Relaxed structures: VIr3

In VIr3, a fraction x of the V atoms was replaced by Mo. Every composition used one cell of 8 atoms with 2 of these sites, and the atoms and the lattice relaxed.

VMoIr6 (Fm-3m), relaxed in PBEsol (VASP):
{"group": "Fm-3m", "cell": {"a": 7.649}, "sites": [["Ir", "24d", 0, 0.25, 0.25], ["Mo", "4a", 0, 0, 0], ["V", "4b", 0, 0, 0.5]]}

VMoIr6 (Fm-3m), relaxed in LDA (GPAW):
{"group": "Fm-3m", "cell": {"a": 7.592}, "sites": [["Ir", "24d", 0, 0.25, 0.25], ["Mo", "4a", 0, 0, 0], ["V", "4b", 0, 0, 0.5]]}

MoIr3 (Pm-3m), relaxed in r2SCAN (VASP):
{"group": "Pm-3m", "cell": {"a": 3.87}, "sites": [["Ir", "3c", 0, 0.5, 0.5], ["Mo", "1a", 0, 0, 0]]}

MoIr3 (Pm-3m), relaxed in LDA (GPAW):
{"group": "Pm-3m", "cell": {"a": 3.821}, "sites": [["Ir", "3c", 0, 0.5, 0.5], ["Mo", "1a", 0, 0, 0]]}
